Relaxed structures: Mg2GeSi2O8

One point defect at a time was put into Mg2GeSi2O8: Mg vacancy; Ge-on-Si antisite. The perfect cell has 26 atoms. Its lattice was held, and the atoms relaxed.

A neutral Mg vacancy in Mg2GeSi2O8 (C2/m), 26-atom cell, spin-polarized, relaxed in HSE06 (VASP):
25
Lattice="0 -5.8808 0 6.1119 -1.4702 -0.0258 0.6709 -1.4702 7.5854" pbc="T T T"
Ge 0.041 -5.886 0.081
Ge 0.033 -2.929 0.063
O 4.996 -5.872 0.637
O 5.021 -2.945 0.696
O 1.017 -5.894 1.494
O 1.015 -2.931 1.459
Si 4.268 -5.887 2.136
O 3.427 -1.459 2.138
O 3.456 -4.424 2.169
Si 4.254 -2.937 2.166
Mg 1.224 -4.392 2.754
Mg 1.188 -1.494 2.773
O 5.327 -5.943 3.306
O 5.29 -2.889 3.357
O 1.811 -2.936 3.993
O 1.529 -5.893 4.208
Mg 5.528 -7.345 4.676
Si 2.572 -2.954 5.37
O 3.38 -7.34 5.454
Si 2.545 -5.872 5.457
O 3.305 -4.421 5.518
O 5.687 -5.967 6.18
O 5.656 -2.831 6.213
O 1.567 -2.917 6.702
O 1.712 -5.906 6.868

A neutral Mg vacancy in Mg2GeSi2O8 (C2/m), 26-atom cell, spin-polarized, relaxed in PBEsol (VASP):
25
Lattice="0 -5.9151 0 6.067 -1.4788 -0.0164 0.6779 -1.4788 7.6177" pbc="T T T"
Ge 0.031 -5.914 0.045
Ge 0.019 -2.954 0.022
O 4.976 -5.912 0.704
O 4.944 -2.957 0.669
O 0.979 -5.932 1.515
O 0.967 -2.947 1.478
Si 4.206 -5.917 2.182
O 3.383 -4.444 2.184
Si 4.195 -2.948 2.161
O 3.348 -1.463 2.152
Mg 1.197 -4.418 2.792
Mg 1.182 -1.503 2.806
O 5.262 -5.97 3.371
O 5.247 -2.89 3.358
O 1.79 -2.958 4.009
O 1.535 -5.925 4.213
Mg 5.478 -7.394 4.728
O 3.391 -7.389 5.44
Si 2.584 -2.977 5.385
Si 2.564 -5.906 5.473
O 3.338 -4.447 5.515
O 5.705 -6.079 6.197
O 5.668 -2.781 6.231
O 1.637 -2.934 6.773
O 1.803 -5.947 6.94

A neutral Mg vacancy in Mg2GeSi2O8 (C2/m), 26-atom cell, spin-polarized, relaxed in r2SCAN (VASP):
25
Lattice="0 -5.8894 0 6.059 -1.4723 -0.0211 0.6709 -1.4723 7.591" pbc="T T T"
Ge 0.036 -5.897 0.076
Ge 0.033 -2.936 0.055
O 4.935 -5.882 0.638
O 4.955 -2.949 0.697
O 1.005 -5.903 1.505
O 1.002 -2.935 1.47
Si 4.209 -5.894 2.145
O 3.368 -1.46 2.149
O 3.397 -4.43 2.181
Si 4.198 -2.941 2.173
Mg 1.219 -4.398 2.764
Mg 1.183 -1.496 2.783
O 5.275 -5.95 3.313
O 5.237 -2.892 3.366
O 1.796 -2.939 4.001
O 1.526 -5.901 4.21
Mg 5.483 -7.354 4.687
O 3.384 -7.35 5.448
Si 2.577 -2.96 5.37
Si 2.549 -5.879 5.46
O 3.312 -4.428 5.511
O 5.649 -5.979 6.175
O 5.615 -2.832 6.208
O 1.583 -2.921 6.715
O 1.732 -5.916 6.883

A neutral Ge-on-Si antisite in Mg2GeSi2O8 (C2/m), 26-atom cell, relaxed in HSE06 (VASP):
26
Lattice="0 -5.8808 0 6.1119 -1.4702 -0.0258 0.6709 -1.4702 7.5854" pbc="T T T"
Ge 6.1 -4.41 -0.013
Ge 6.094 -1.467 -0.02
O 4.936 -5.875 0.66
O 4.937 -2.946 0.674
O 0.836 -5.871 1.521
O 0.86 -2.951 1.512
Si 4.249 -5.881 2.138
Si 4.236 -2.94 2.141
O 3.405 -4.415 2.21
O 3.404 -1.466 2.199
Mg 1.225 -4.418 2.713
Mg 1.229 -1.464 2.696
O 5.241 -5.885 3.4
O 5.206 -2.936 3.422
O 1.498 -2.934 4.075
O 1.542 -5.888 4.154
Mg 5.566 -7.344 4.838
Mg 5.544 -4.417 4.823
O 3.454 -7.273 5.347
Si 2.533 -5.885 5.424
O 3.443 -4.49 5.352
Ge 2.553 -2.938 5.427
O 5.967 -5.869 6.036
O 5.905 -2.951 6.05
O 1.822 -5.895 6.888
O 1.831 -2.927 7

A neutral Ge-on-Si antisite in Mg2GeSi2O8 (C2/m), 26-atom cell, relaxed in PBEsol (VASP):
26
Lattice="0 -5.9151 0 6.067 -1.4788 -0.0164 0.6779 -1.4788 7.6177" pbc="T T T"
Ge 6.058 -4.437 -0.004
Ge 6.047 -1.475 -0.011
O 4.867 -5.908 0.643
O 4.868 -2.964 0.658
O 0.806 -5.905 1.549
O 0.833 -2.969 1.541
Si 4.216 -5.915 2.153
O 3.361 -4.441 2.228
Si 4.201 -2.957 2.156
O 3.361 -1.474 2.217
Mg 1.225 -4.445 2.731
Mg 1.224 -1.47 2.713
O 5.209 -5.919 3.429
O 5.176 -2.953 3.449
O 1.493 -2.95 4.082
O 1.534 -5.923 4.165
Mg 5.511 -4.442 4.841
Mg 5.534 -7.387 4.859
O 3.458 -7.315 5.374
O 3.446 -4.517 5.378
Si 2.524 -5.92 5.451
Ge 2.538 -2.956 5.457
O 5.966 -5.9 6.046
O 5.899 -2.971 6.061
O 1.847 -5.93 6.947
O 1.871 -2.944 7.07

A neutral Ge-on-Si antisite in Mg2GeSi2O8 (C2/m), 26-atom cell, relaxed in r2SCAN (VASP):
26
Lattice="0 -5.8894 0 6.059 -1.4723 -0.0211 0.6709 -1.4723 7.591" pbc="T T T"
Ge 6.05 -4.418 -0.008
Ge 6.038 -1.469 -0.014
O 4.872 -5.883 0.654
O 4.873 -2.95 0.669
O 0.826 -5.879 1.535
O 0.85 -2.956 1.527
Si 4.198 -5.889 2.142
Si 4.184 -2.944 2.145
O 3.353 -4.422 2.219
O 3.353 -1.467 2.209
Mg 1.218 -4.425 2.723
Mg 1.219 -1.464 2.706
O 5.197 -5.893 3.402
O 5.162 -2.941 3.424
O 1.489 -2.938 4.076
O 1.531 -5.897 4.16
Mg 5.524 -7.354 4.836
Mg 5.504 -4.424 4.82
O 3.453 -7.279 5.349
Si 2.526 -5.894 5.431
O 3.441 -4.501 5.353
Ge 2.55 -2.942 5.434
O 5.928 -5.876 6.031
O 5.864 -2.956 6.044
O 1.829 -5.904 6.905
O 1.845 -2.932 7.024
